Relaxed structures: Cs2WCl6

Films of Cs2WCl6 with (111) faces were cut to different thicknesses. Each has the bulk's composition, and bare surfaces. The in-plane lattice was held at the bulk's, and all atoms relaxed.

The (111) surface of Cs2WCl6 (Fm-3m), 6.1 Å film, relaxed in PBE (VASP):
9
Lattice="7.4578 0 0 -3.7289 6.4587 0 0 0 16.0468" pbc="T T F"
Cs 0 0 6.648
Cl 3.729 0.196 6.645
Cl 2.034 3.131 6.645
Cl 5.424 3.131 6.645
W 3.729 2.153 8.023
Cl 2.034 1.174 9.402
Cl 5.424 1.174 9.402
Cl 3.729 4.11 9.402
Cs 0 4.306 9.399

The (111) surface of Cs2WCl6 (Fm-3m), 12.2 Å film, relaxed in PBE (VASP):
18
Lattice="7.4578 0 0 -3.7289 6.4587 0 0 0 22.1403" pbc="T T F"
Cs 0 0 6.632
Cl 3.729 0.192 6.621
Cl 2.031 3.133 6.621
Cl 5.427 3.133 6.621
W 3.729 2.153 7.98
Cl 2.041 1.179 9.38
Cl 5.416 1.179 9.38
Cl 3.729 4.101 9.38
Cs 0 4.306 9.547
Cs 3.729 2.153 12.593
Cl 0 2.357 12.76
Cl -1.688 5.28 12.76
Cl 1.688 5.28 12.76
W 0 4.306 14.161
Cs 0 0 15.508
Cl -1.698 3.325 15.52
Cl 1.698 3.325 15.52
Cl 0 6.266 15.52

The (111) surface of Cs2WCl6 (Fm-3m), 18.3 Å film, relaxed in PBE (VASP):
27
Lattice="7.4578 0 0 -3.7289 6.4587 0 0 0 28.2339" pbc="T T F"
Cs 0 0 6.617
Cl 3.729 0.193 6.603
Cl 2.031 3.133 6.603
Cl 5.427 3.133 6.603
W 3.729 2.153 7.963
Cl 2.042 1.179 9.363
Cl 5.416 1.179 9.363
Cl 3.729 4.101 9.363
Cs 0 4.306 9.53
Cs 3.729 2.153 12.579
Cl 0 2.353 12.736
Cl -1.691 5.282 12.736
Cl 1.691 5.282 12.736
W 0 4.306 14.117
Cl -1.691 3.33 15.498
Cl 1.691 3.33 15.498
Cl 0 6.258 15.498
Cs 0 0 15.655
Cs 0 4.306 18.704
Cl 1.687 0.974 18.871
Cl 5.771 0.974 18.871
Cl 3.729 4.51 18.871
W 0 0 20.271
Cl 0 1.96 21.631
Cs 3.729 2.153 21.617
Cl -2.031 5.479 21.631
Cl 2.031 5.479 21.631
